Relaxed structures from a DFT study of Si on Al's site in AlP (F-43m)

They can include metastable forms and reference structures, such as a clean host or a free molecule. Learned potentials proposed many of the starting structures, and made any amorphous part.

A periodic cell (Al26P27Si, charge +1), relaxed in r2SCAN:
54
Lattice="-8.2175 0 8.2175 0 8.2175 8.2175 -8.2175 8.2175 0" pbc="T T T"
Al -2.744 2.745 0.027
Al -5.475 5.476 0.03
Al -2.739 0.027 2.742
Al -5.474 2.735 2.744
Al -0.026 2.745 2.744
Al -8.187 5.474 2.744
Al -2.74 5.47 2.744
Al -5.472 8.188 2.745
P -4.108 4.106 4.109
P -6.846 6.851 4.12
P -9.581 9.586 4.117
Al -5.475 0.026 5.477
Al -8.191 2.744 5.473
Al -2.741 2.737 5.477
Al -10.955 5.486 5.481
Al -5.473 5.471 5.478
Al -0.029 5.476 5.476
Al -8.216 8.216 5.491
Al -2.745 8.189 5.471
Al -5.483 10.956 5.483
P -9.587 6.85 6.849
P -4.117 6.853 6.849
P -6.847 9.59 6.848
P -9.584 12.317 6.849
P -6.851 4.118 6.851
P -12.318 9.586 6.854
Si -8.218 0.007 8.217
Al -5.473 2.744 8.192
Al -8.216 5.489 8.218
Al -2.74 5.475 8.19
Al -10.946 8.216 8.219
Al -5.488 8.216 8.217
Al -8.216 10.945 8.219
P -15.106 9.548 9.547
P -9.542 15.11 9.544
P -9.583 4.119 9.583
P -12.315 6.85 9.589
P -6.848 6.851 9.587
P -9.587 9.589 9.587
P -4.115 9.586 9.582
P -12.324 12.333 9.591
P -6.847 12.317 9.587
Al -8.218 8.216 10.946
Al -5.481 5.485 10.955
Al -10.951 10.954 10.95
P -9.586 6.852 12.316
P -12.327 9.597 12.326
P -6.853 9.585 12.32
P -15.063 12.333 12.329
P -9.592 12.332 12.324
P -12.326 15.068 12.325
P -9.548 9.549 15.105
P -12.329 12.333 15.062
P -15.109 15.111 15.11

A periodic cell (Al26P27Si, charge -1), relaxed in r2SCAN:
54
Lattice="-8.2175 0 8.2175 0 8.2175 8.2175 -8.2175 8.2175 0" pbc="T T T"
Al -2.719 2.705 0.036
Al -0.028 2.718 2.726
Al -5.492 2.764 2.727
Al -5.49 8.195 2.728
P -4.11 4.124 4.105
P -6.861 6.861 4.11
P -9.608 9.6 4.116
Al -8.177 2.702 5.504
Al -2.732 2.76 5.485
Al -5.482 5.481 5.474
Al -8.232 8.224 5.48
Al -2.723 8.192 5.497
Al -5.482 10.945 5.485
P -6.847 4.126 6.847
P -9.593 6.844 6.843
P -12.317 9.601 6.827
P -4.115 6.857 6.854
P -6.855 9.591 6.854
P -9.582 12.369 6.857
Al -5.493 2.718 8.185
Al -8.214 5.481 8.219
Al -2.752 5.492 8.241
Al -10.954 8.225 8.201
Al -5.484 8.219 8.232
Al -8.217 10.971 8.217
Si -8.179 16.356 8.248
P -15.111 9.563 9.536
P -9.587 4.124 9.587
P -6.841 6.843 9.595
P -12.324 6.861 9.573
P -9.581 9.592 9.581
P -4.127 9.605 9.598
P -12.331 12.307 9.583
P -6.859 12.371 9.577
P -9.618 15.139 9.61
Al -10.96 5.481 10.953
Al -8.201 8.22 10.952
Al -2.778 8.224 10.979
Al -10.952 10.945 10.956
Al -13.691 13.679 10.962
Al -8.234 13.705 10.962
P -9.579 6.857 12.321
P -12.323 9.579 12.331
P -6.836 9.606 12.308
P -15.07 12.309 12.324
P -9.579 12.303 12.342
P -12.329 15.056 12.323
Al -8.196 5.492 13.688
Al -5.456 8.228 13.657
Al -10.962 13.68 13.688
P -15.042 15.144 15.036
P -9.51 9.522 15.144
P -12.313 12.308 15.07
Al -13.694 13.706 16.418

A periodic cell (Al26P27Si, atomic moments summing to 0.2 μB), relaxed in r2SCAN:
54
Lattice="-8.2175 0 8.2175 0 8.2175 8.2175 -8.2175 8.2175 0" pbc="T T T"
Al -2.732 2.725 0.031
Al -5.481 2.75 2.737
Al -0.028 2.728 2.734
Al -8.213 5.482 2.743
Al -2.74 5.475 2.739
Al -5.481 8.192 2.736
Al -2.757 0.009 2.751
P -4.108 4.117 4.109
P -6.853 6.855 4.115
P -9.595 9.592 4.116
Al -5.466 0.01 5.462
Al -8.186 2.725 5.486
Al -2.736 2.747 5.481
Al -5.478 5.476 5.477
Al -8.224 8.221 5.484
Al -2.733 8.191 5.484
Al -5.482 10.951 5.483
P -9.59 6.848 6.844
P -12.318 9.593 6.84
P -6.851 4.121 6.85
P -4.116 6.854 6.852
P -6.851 9.591 6.852
P -9.583 12.343 6.853
Al -5.483 2.729 8.189
Al -13.692 5.483 8.222
Al -8.216 5.487 8.218
Al -2.745 5.485 8.217
Al -10.95 8.221 8.21
Al -5.484 8.22 8.226
Al -8.217 10.96 8.218
Si -8.205 16.4 8.228
P -15.111 9.551 9.54
P -9.584 4.12 9.584
P -6.844 6.848 9.591
P -12.319 6.855 9.581
P -9.583 9.591 9.584
P -4.119 9.596 9.593
P -12.327 12.321 9.587
P -6.852 12.344 9.582
P -9.579 15.128 9.577
Al -8.209 8.22 10.952
Al -10.952 10.95 10.953
Al -13.693 13.692 10.96
P -9.583 6.854 12.319
P -12.325 9.587 12.328
P -6.842 9.595 12.316
P -15.066 12.321 12.326
P -9.586 12.319 12.33
P -12.327 15.064 12.325
Al -8.219 5.484 13.692
Al -10.96 13.692 13.692
P -9.53 9.539 15.122
P -12.322 12.32 15.066
P -15.075 15.13 15.074

A periodic cell (Al63P64Si, charge +1), relaxed in r2SCAN:
128
Lattice="-10.9567 0 10.9567 0 10.9567 10.9567 -10.9567 10.9567 0" pbc="T T T"
Si 0 0.001 0
Al -2.74 2.74 0.028
Al -5.479 5.478 0.007
Al -8.216 8.216 0.029
Al -2.739 0.028 2.74
Al -5.482 2.742 2.744
Al -0.027 2.74 2.741
Al -8.212 5.472 2.745
Al -2.744 5.481 2.744
Al -10.927 8.216 2.741
Al -5.473 8.211 2.745
Al -8.215 10.928 2.742
P -4.109 4.108 4.109
P -6.847 6.846 4.11
P -9.587 9.589 4.117
P -12.324 12.325 4.117
Al -5.478 0.006 5.479
Al -8.213 2.742 5.474
Al -2.744 2.743 5.483
Al -10.949 5.478 5.478
Al -5.478 5.476 5.479
Al -0.007 5.478 5.479
Al -13.693 8.221 5.481
Al -8.212 8.211 5.484
Al -2.745 8.211 5.474
Al -5.478 10.948 5.479
Al -10.956 10.956 5.493
Al -8.219 13.695 5.482
P -6.848 4.108 6.848
P -4.109 6.847 6.848
P -9.587 6.85 6.851
P -12.327 9.586 6.851
P -6.851 9.587 6.851
P -15.063 12.326 6.851
P -9.585 12.328 6.85
P -12.326 15.062 6.851
Al -8.217 0.027 8.217
Al -10.93 2.741 8.216
Al -5.474 2.743 8.213
Al -13.694 5.482 8.219
Al -8.212 5.481 8.213
Al -2.744 5.472 8.213
Al -16.433 8.221 8.22
Al -10.955 8.22 8.221
Al -5.483 8.211 8.213
Al -0.029 8.216 8.216
Al -2.741 10.928 8.215
Al -13.693 10.957 8.221
Al -8.22 10.955 8.221
Al -10.957 13.692 8.221
Al -5.482 13.695 8.219
Al -8.22 16.433 8.22
P -9.589 4.116 9.589
P -12.327 6.851 9.586
P -6.85 6.85 9.587
P -15.063 9.586 9.587
P -9.588 9.589 9.588
P -4.117 9.589 9.588
P -17.798 12.325 9.59
P -12.325 12.326 9.588
P -6.85 12.329 9.585
P -15.063 15.062 9.588
P -9.586 15.064 9.586
P -12.325 17.797 9.589
Al -8.216 2.74 10.93
Al -5.478 5.478 10.95
Al -2.74 8.216 10.928
Al -10.956 5.493 10.957
Al -13.693 8.22 10.959
Al -8.22 8.22 10.955
Al -16.421 10.956 10.958
Al -10.957 10.957 10.957
Al -5.493 10.956 10.956
Al -13.693 13.692 10.956
Al -8.22 13.692 10.958
Al -10.956 16.42 10.957
P -12.324 4.117 12.324
P -15.063 6.851 12.326
P -9.586 6.852 12.327
P -17.797 9.589 12.326
P -12.326 9.589 12.325
P -6.851 9.587 12.327
P -20.591 12.278 12.279
P -15.064 12.328 12.328
P -9.588 12.326 12.325
P -4.116 12.325 12.323
P -17.815 15.057 12.327
P -12.328 15.064 12.328
P -6.85 15.063 12.326
P -15.055 17.817 12.326
P -9.588 17.797 12.326
P -12.278 20.591 12.278
Al -8.219 5.482 13.694
Al -10.959 8.22 13.693
Al -5.48 8.221 13.694
Al -13.693 10.955 13.693
Al -8.22 10.958 13.693
Al -16.432 13.695 13.694
Al -10.955 13.692 13.693
Al -13.693 16.433 13.693
P -12.326 6.851 15.063
P -15.063 9.587 15.063
P -9.587 9.587 15.063
P -17.815 12.328 15.056
P -12.328 12.328 15.063
P -6.85 12.326 15.063
P -20.544 15.057 15.056
P -15.066 15.069 15.066
P -9.587 15.062 15.063
P -17.805 17.807 15.065
P -12.326 17.817 15.055
P -15.055 20.545 15.055
Al -8.22 8.221 16.433
Al -10.957 10.957 16.42
Al -13.694 13.695 16.431
Al -16.435 16.438 16.435
P -12.326 9.589 17.796
P -15.056 12.328 17.814
P -9.59 12.325 17.798
P -17.804 15.069 17.804
P -12.327 15.057 17.814
P -20.544 17.816 17.815
P -15.066 17.807 17.804
P -17.816 20.545 17.815
P -15.055 15.057 20.543
P -17.816 17.816 20.544
P -12.279 12.278 20.591
P -20.593 20.591 20.593

A periodic cell (Al63P64Si, atomic moments summing to 0.1 μB), relaxed in r2SCAN:
128
Lattice="-10.9567 0 10.9567 0 10.9567 10.9567 -10.9567 10.9567 0" pbc="T T T"
Al -2.74 2.73 0.03
Al -5.477 5.474 0.007
Al -8.223 8.223 0.021
Si -10.936 10.938 0.016
Al -5.479 2.744 2.746
Al -0.023 2.737 2.735
Al -8.216 5.477 2.742
Al -2.745 5.476 2.74
Al -10.937 8.223 2.734
Al -5.474 8.214 2.738
Al -8.224 10.926 2.734
P -4.109 4.113 4.109
P -6.847 6.851 4.11
P -9.594 9.59 4.114
P -12.332 12.324 4.111
Al -8.213 2.744 5.476
Al -2.75 2.743 5.484
Al -10.95 5.474 5.479
Al -5.474 5.476 5.482
Al -8.22 8.214 5.482
Al -2.743 8.213 5.475
Al -5.476 10.943 5.48
Al -16.428 10.955 5.484
Al -10.962 10.958 5.489
Al -8.223 13.69 5.483
Al -10.958 16.428 5.484
P -6.847 4.112 6.848
P -4.109 6.853 6.847
P -12.329 9.585 6.848
P -15.064 12.328 6.85
P -12.329 15.065 6.85
P -9.59 6.849 6.851
P -6.854 9.587 6.853
P -9.59 12.326 6.851
Al -8.219 0.019 8.201
Al -10.924 2.729 8.22
Al -5.471 2.743 8.209
Al -8.218 5.477 8.213
Al -2.748 5.474 8.211
Al -16.431 8.219 8.212
Al -10.958 8.218 8.219
Al -5.481 8.212 8.215
Al -0.017 8.224 8.212
Al -2.736 10.921 8.223
Al -13.699 10.954 8.215
Al -8.225 10.954 8.222
Al -10.959 13.696 8.218
Al -5.478 13.689 8.219
Al -8.223 16.428 8.219
P -9.589 4.112 9.587
P -12.328 6.843 9.586
P -6.85 6.846 9.59
P -15.066 9.585 9.585
P -9.589 9.584 9.589
P -4.118 9.588 9.589
P -17.802 12.325 9.582
P -12.327 12.325 9.587
P -6.852 12.326 9.59
P -15.064 15.065 9.585
P -9.59 15.065 9.589
P -12.329 17.807 9.586
Al -8.223 2.738 10.932
Al -2.749 8.223 10.94
Al -10.953 5.481 10.96
Al -13.695 8.218 10.955
Al -8.222 8.216 10.961
Al -16.424 10.958 10.951
Al -10.956 10.954 10.957
Al -5.487 10.952 10.963
Al -13.696 13.696 10.954
Al -8.224 13.694 10.961
Al -16.429 16.428 10.955
Al -10.958 16.429 10.955
P -12.326 4.111 12.324
P -15.063 6.849 12.324
P -9.585 6.843 12.329
P -17.8 9.59 12.32
P -12.324 9.584 12.325
P -6.848 9.584 12.33
P -20.589 12.286 12.278
P -15.062 12.327 12.324
P -9.587 12.322 12.327
P -4.121 12.327 12.327
P -17.813 15.051 12.326
P -12.326 15.065 12.324
P -6.852 15.065 12.328
P -15.052 17.813 12.326
P -9.591 17.804 12.324
P -12.299 20.595 12.288
Al -10.952 8.216 13.693
Al -13.692 10.954 13.689
Al -8.219 10.954 13.697
Al -2.758 10.973 13.696
Al -16.43 13.691 13.691
Al -10.952 13.694 13.69
Al -19.177 16.427 13.694
Al -13.697 16.428 13.692
Al -16.429 19.175 13.695
P -12.324 6.846 15.064
P -15.061 9.588 15.059
P -9.585 9.584 15.065
P -17.816 12.322 15.054
P -12.325 12.326 15.063
P -6.847 12.326 15.067
P -20.543 15.051 15.058
P -15.063 15.061 15.065
P -9.587 15.065 15.062
P -17.803 17.802 15.068
P -12.328 17.816 15.053
P -15.061 20.545 15.062
Al -10.949 10.953 16.425
Al -13.695 13.689 16.436
Al -16.434 16.425 16.435
Al -19.176 19.175 16.441
Al -13.703 19.175 16.439
P -12.324 9.589 17.796
P -15.052 12.319 17.819
P -9.587 12.328 17.791
P -12.327 15.049 17.816
P -17.806 15.062 17.808
P -20.544 17.813 17.819
P -15.069 17.797 17.802
P -17.809 20.546 17.81
Al -13.698 16.428 19.173
P -15.056 15.049 20.543
P -17.817 17.816 20.542
P -12.266 12.265 20.604
P -20.58 20.595 20.572

A periodic cell (Al26P27Si, charge +1), relaxed in HSE06:
54
Lattice="-8.2175 0 8.2175 0 8.2175 8.2175 -8.2175 8.2175 0" pbc="T T T"
Al -2.744 2.745 0.027
Al -5.475 5.476 0.03
Al -2.739 0.027 2.742
Al -5.474 2.735 2.744
Al -0.026 2.745 2.744
Al -8.187 5.474 2.744
Al -2.74 5.47 2.744
Al -5.472 8.188 2.745
P -4.108 4.106 4.109
P -6.846 6.851 4.12
P -9.581 9.586 4.117
Al -5.475 0.026 5.477
Al -8.191 2.744 5.473
Al -2.741 2.737 5.477
Al -10.955 5.486 5.481
Al -5.473 5.471 5.478
Al -0.029 5.476 5.476
Al -8.216 8.216 5.491
Al -2.745 8.189 5.471
Al -5.483 10.956 5.483
P -9.587 6.85 6.849
P -4.117 6.853 6.849
P -6.847 9.59 6.848
P -9.584 12.317 6.849
P -6.851 4.118 6.851
P -12.318 9.586 6.854
Si -8.218 0.007 8.217
Al -5.473 2.744 8.192
Al -8.216 5.489 8.218
Al -2.74 5.475 8.19
Al -10.946 8.216 8.219
Al -5.488 8.216 8.217
Al -8.216 10.945 8.219
P -15.106 9.548 9.547
P -9.542 15.11 9.544
P -9.583 4.119 9.583
P -12.315 6.85 9.589
P -6.848 6.851 9.587
P -9.587 9.589 9.587
P -4.115 9.586 9.582
P -12.324 12.333 9.591
P -6.847 12.317 9.587
Al -8.218 8.216 10.946
Al -5.481 5.485 10.955
Al -10.951 10.954 10.95
P -9.586 6.852 12.316
P -12.327 9.597 12.326
P -6.853 9.585 12.32
P -15.063 12.333 12.329
P -9.592 12.332 12.324
P -12.326 15.068 12.325
P -9.548 9.549 15.105
P -12.329 12.333 15.062
P -15.109 15.111 15.11

A periodic cell (Al26P27Si, net moment 1 μB), relaxed in HSE06:
54
Lattice="-8.2175 0 8.2175 0 8.2175 8.2175 -8.2175 8.2175 0" pbc="T T T"
Al -2.728 2.717 0.032
Al -0.024 2.723 2.733
Al -5.482 2.756 2.736
Al -8.224 5.486 2.741
Al -5.482 8.19 2.735
P -4.109 4.126 4.107
P -6.858 6.854 4.113
P -9.598 9.592 4.113
Al -5.46 0.007 5.457
Al -8.184 2.715 5.489
Al -2.736 2.753 5.478
Al -5.482 5.48 5.479
Al -8.226 8.224 5.482
Al -2.728 8.186 5.487
Al -5.481 10.95 5.481
P -6.85 4.115 6.849
P -9.589 6.845 6.843
P -12.317 9.596 6.837
P -4.116 6.853 6.855
P -6.853 9.593 6.853
P -9.588 12.352 6.852
Al -5.486 2.723 8.191
Al -13.693 5.488 8.208
Al -8.215 5.484 8.218
Al -2.744 5.491 8.229
Al -10.951 8.222 8.206
Al -5.485 8.221 8.227
Al -8.217 10.971 8.216
Si -8.198 16.389 8.23
P -15.109 9.548 9.541
P -9.582 4.115 9.585
P -6.844 6.846 9.593
P -12.32 6.854 9.577
P -9.584 9.595 9.579
P -4.121 9.596 9.595
P -12.328 12.313 9.584
P -6.85 12.353 9.581
P -9.592 15.134 9.59
Al -8.209 8.224 10.949
Al -10.954 5.48 10.954
Al -2.763 8.221 10.971
Al -10.951 10.951 10.957
Al -13.689 13.689 10.959
P -9.576 6.852 12.318
P -12.322 9.579 12.33
P -6.837 9.593 12.314
P -15.066 12.319 12.321
P -9.582 12.314 12.338
P -12.329 15.063 12.323
Al -8.209 5.487 13.693
Al -10.962 13.692 13.69
P -9.527 9.531 15.125
P -12.317 12.313 15.067
P -15.061 15.134 15.057

A periodic cell (Al26P27Si, charge -1), relaxed in HSE06:
54
Lattice="-8.2175 0 8.2175 0 8.2175 8.2175 -8.2175 8.2175 0" pbc="T T T"
Al -2.719 2.705 0.036
Al -0.028 2.718 2.726
Al -5.492 2.764 2.727
Al -5.49 8.195 2.728
P -4.11 4.124 4.105
P -6.861 6.861 4.11
P -9.608 9.6 4.116
Al -8.177 2.702 5.504
Al -2.732 2.76 5.485
Al -5.482 5.481 5.474
Al -8.232 8.224 5.48
Al -2.723 8.192 5.497
Al -5.482 10.945 5.485
P -6.847 4.126 6.847
P -9.593 6.844 6.843
P -12.317 9.601 6.827
P -4.115 6.857 6.854
P -6.855 9.591 6.854
P -9.582 12.369 6.857
Al -5.493 2.718 8.185
Al -8.214 5.481 8.219
Al -2.752 5.492 8.241
Al -10.954 8.225 8.201
Al -5.484 8.219 8.232
Al -8.217 10.971 8.217
Si -8.179 16.356 8.248
P -15.111 9.563 9.536
P -9.587 4.124 9.587
P -6.841 6.843 9.595
P -12.324 6.861 9.573
P -9.581 9.592 9.581
P -4.127 9.605 9.598
P -12.331 12.307 9.583
P -6.859 12.371 9.577
P -9.618 15.139 9.61
Al -10.96 5.481 10.953
Al -8.201 8.22 10.952
Al -2.778 8.224 10.979
Al -10.952 10.945 10.956
Al -13.691 13.679 10.962
Al -8.234 13.705 10.962
P -9.579 6.857 12.321
P -12.323 9.579 12.331
P -6.836 9.606 12.308
P -15.07 12.309 12.324
P -9.579 12.303 12.342
P -12.329 15.056 12.323
Al -8.196 5.492 13.688
Al -5.456 8.228 13.657
Al -10.962 13.68 13.688
P -15.042 15.144 15.036
P -9.51 9.522 15.144
P -12.313 12.308 15.07
Al -13.694 13.706 16.418

A periodic cell (Al26P27Si, charge +1), relaxed in DD-RSH-CAM:
54
Lattice="-8.2175 0 8.2175 0 8.2175 8.2175 -8.2175 8.2175 0" pbc="T T T"
Al -2.744 2.745 0.027
Al -5.475 5.476 0.03
Al -2.739 0.027 2.742
Al -5.474 2.735 2.744
Al -0.026 2.745 2.744
Al -8.187 5.474 2.744
Al -2.74 5.47 2.744
Al -5.472 8.188 2.745
P -4.108 4.106 4.109
P -6.846 6.851 4.12
P -9.581 9.586 4.117
Al -5.475 0.026 5.477
Al -8.191 2.744 5.473
Al -2.741 2.737 5.477
Al -10.955 5.486 5.481
Al -5.473 5.471 5.478
Al -0.029 5.476 5.476
Al -8.216 8.216 5.491
Al -2.745 8.189 5.471
Al -5.483 10.956 5.483
P -9.587 6.85 6.849
P -4.117 6.853 6.849
P -6.847 9.59 6.848
P -9.584 12.317 6.849
P -6.851 4.118 6.851
P -12.318 9.586 6.854
Si -8.218 0.007 8.217
Al -5.473 2.744 8.192
Al -8.216 5.489 8.218
Al -2.74 5.475 8.19
Al -10.946 8.216 8.219
Al -5.488 8.216 8.217
Al -8.216 10.945 8.219
P -15.106 9.548 9.547
P -9.542 15.11 9.544
P -9.583 4.119 9.583
P -12.315 6.85 9.589
P -6.848 6.851 9.587
P -9.587 9.589 9.587
P -4.115 9.586 9.582
P -12.324 12.333 9.591
P -6.847 12.317 9.587
Al -8.218 8.216 10.946
Al -5.481 5.485 10.955
Al -10.951 10.954 10.95
P -9.586 6.852 12.316
P -12.327 9.597 12.326
P -6.853 9.585 12.32
P -15.063 12.333 12.329
P -9.592 12.332 12.324
P -12.326 15.068 12.325
P -9.548 9.549 15.105
P -12.329 12.333 15.062
P -15.109 15.111 15.11

A periodic cell (Al26P27Si, net moment 1 μB), relaxed in DD-RSH-CAM:
54
Lattice="-8.2175 0 8.2175 0 8.2175 8.2175 -8.2175 8.2175 0" pbc="T T T"
Al -2.728 2.718 0.033
Al -0.024 2.723 2.733
Al -5.481 2.755 2.737
Al -8.222 5.485 2.741
Al -5.482 8.189 2.736
P -4.109 4.127 4.107
P -6.858 6.854 4.114
P -9.598 9.592 4.113
Al -5.462 0.006 5.459
Al -8.183 2.715 5.488
Al -2.737 2.753 5.477
Al -5.482 5.479 5.479
Al -8.226 8.224 5.483
Al -2.728 8.185 5.487
Al -5.481 10.95 5.481
P -6.85 4.116 6.85
P -9.589 6.845 6.843
P -12.317 9.596 6.837
P -4.116 6.853 6.855
P -6.853 9.594 6.853
P -9.589 12.351 6.852
Al -5.486 2.723 8.19
Al -13.692 5.487 8.21
Al -8.215 5.484 8.218
Al -2.744 5.491 8.228
Al -10.95 8.222 8.206
Al -5.485 8.221 8.227
Al -8.217 10.971 8.216
Si -8.199 16.393 8.229
P -15.109 9.549 9.542
P -9.582 4.116 9.585
P -6.844 6.846 9.593
P -12.32 6.854 9.577
P -9.584 9.595 9.579
P -4.121 9.595 9.595
P -12.327 12.314 9.584
P -6.85 12.352 9.581
P -9.587 15.133 9.587
Al -8.209 8.224 10.949
Al -10.953 5.479 10.954
Al -2.761 8.221 10.969
Al -10.951 10.95 10.957
Al -13.689 13.689 10.959
P -9.576 6.852 12.318
P -12.322 9.58 12.33
P -6.837 9.593 12.314
P -15.066 12.319 12.322
P -9.582 12.315 12.337
P -12.329 15.064 12.323
Al -8.21 5.486 13.693
Al -10.962 13.692 13.69
P -9.529 9.533 15.124
P -12.317 12.314 15.067
P -15.065 15.133 15.061

A periodic cell (Al26P27Si, charge -1), relaxed in DD-RSH-CAM:
54
Lattice="-8.2175 0 8.2175 0 8.2175 8.2175 -8.2175 8.2175 0" pbc="T T T"
Al -2.719 2.705 0.036
Al -0.028 2.718 2.726
Al -5.492 2.764 2.727
Al -5.49 8.195 2.728
P -4.11 4.124 4.105
P -6.861 6.861 4.11
P -9.608 9.6 4.116
Al -8.177 2.702 5.504
Al -2.732 2.76 5.485
Al -5.482 5.481 5.474
Al -8.232 8.224 5.48
Al -2.723 8.192 5.497
Al -5.482 10.945 5.485
P -6.847 4.126 6.847
P -9.593 6.844 6.843
P -12.317 9.601 6.827
P -4.115 6.857 6.854
P -6.855 9.591 6.854
P -9.582 12.369 6.857
Al -5.493 2.718 8.185
Al -8.214 5.481 8.219
Al -2.752 5.492 8.241
Al -10.954 8.225 8.201
Al -5.484 8.219 8.232
Al -8.217 10.971 8.217
Si -8.179 16.356 8.248
P -15.111 9.563 9.536
P -9.587 4.124 9.587
P -6.841 6.843 9.595
P -12.324 6.861 9.573
P -9.581 9.592 9.581
P -4.127 9.605 9.598
P -12.331 12.307 9.583
P -6.859 12.371 9.577
P -9.618 15.139 9.61
Al -10.96 5.481 10.953
Al -8.201 8.22 10.952
Al -2.778 8.224 10.979
Al -10.952 10.945 10.956
Al -13.691 13.679 10.962
Al -8.234 13.705 10.962
P -9.579 6.857 12.321
P -12.323 9.579 12.331
P -6.836 9.606 12.308
P -15.07 12.309 12.324
P -9.579 12.303 12.342
P -12.329 15.056 12.323
Al -8.196 5.492 13.688
Al -5.456 8.228 13.657
Al -10.962 13.68 13.688
P -15.042 15.144 15.036
P -9.51 9.522 15.144
P -12.313 12.308 15.07
Al -13.694 13.706 16.418
